Hf2NbBi (P4/mmm)

This crystal was modelled from Hf2NbSb (P4/mmm) by replacing Sb by Bi.

How was it computed?
The geometry is from r2SCAN (our DFT code, 500 eV cutoff) under symmetry constraints. Single-point runs followed with RPA@r2SCAN (VASP). Values from the hybrid HSE06 (our DFT code) and PBEsol (our DFT code) follow a separate relaxation.

Computing times, on virtual CPUs of a shared AMD EPYC server
Method | k-points | One run
r2SCAN (our DFT code) | 11×11×6 | 40 s on 1 CPU
r2SCAN (VASP) | 11×11×6 | not given
PBEsol (our DFT code) | 11×11×6 | 29 s on 1 CPU
rSCAN (GPAW) | 11×11×6 | not given
SCAN+rVV10 (VASP) | 11×11×6 | not given
HISS (our DFT code) | 9×9×5 | 33 s on 4 CPUs
HSE06 (our DFT code) | 9×9×5 | 29 s on 4 CPUs
RPA@r2SCAN (VASP) | n/a | not given
One run is the wall time to compute the 4-atom cell from scratch, at fixed geometry with those k-points, plus any analysis of its bands, orbitals and charges, which differs between methods. The RPA's time for a cell covers about twenty starts of its program, on the primitive cell and several k-meshes, which count as one run.

The RPA's numerical error is about 5 meV per atom in a crystal with a clear gap and 15 in one without, or at times three times that, so it doesn't resolve smaller differences. HSE06 tends to make a metal's bands too wide and its moments too large, so a GGA is often nearer to measurement. The density of states is a broadened average over interpolated bands, and can be 20% or more from the value at the Fermi level itself.

Where are the atoms?
The crystal is tetragonal (P4/mmm). Its primitive cell in POSCAR format:
Hf2NbBi
1.0
3.6718 0 0
0 3.6718 0
0 0 6.3652
Nb Bi Hf
1 1 2
Direct
0.5 0.5 0
0.5 0.5 0.5
0 0 0.2372
0 0 0.7628

What does the calculation predict?
Formation energy (eV/atom): r2SCAN gives −0.157, HSE06 gives −0.196, PBEsol gives −0.157, RPA@r2SCAN gives −0.171
Volume per atom (Å³): r2SCAN gives 21.45, HSE06 gives 21.40, PBEsol gives 20.91
Bulk modulus (GPa): HSE06 gives 126, PBEsol gives 126
Density of states at E_F (states/eV per atom): r2SCAN gives 0.59, HSE06 gives 0.49, PBEsol gives 0.62
Shear modulus (GPa): HSE06 gives 67, PBEsol gives 64
Debye temperature from elasticity (K): HSE06 gives 273, PBEsol gives 267
Highest phonon at Γ (cm⁻¹): r2SCAN gives 199, HSE06 gives 200, PBEsol gives 197

It has no band gap in r2SCAN, and the states at the Fermi level are mainly Hf d and Nb d. It has none in HISS or HSE06 either.

What is known of its stability?
At 0 K, r2SCAN finds no imaginary vibration at the zone centre.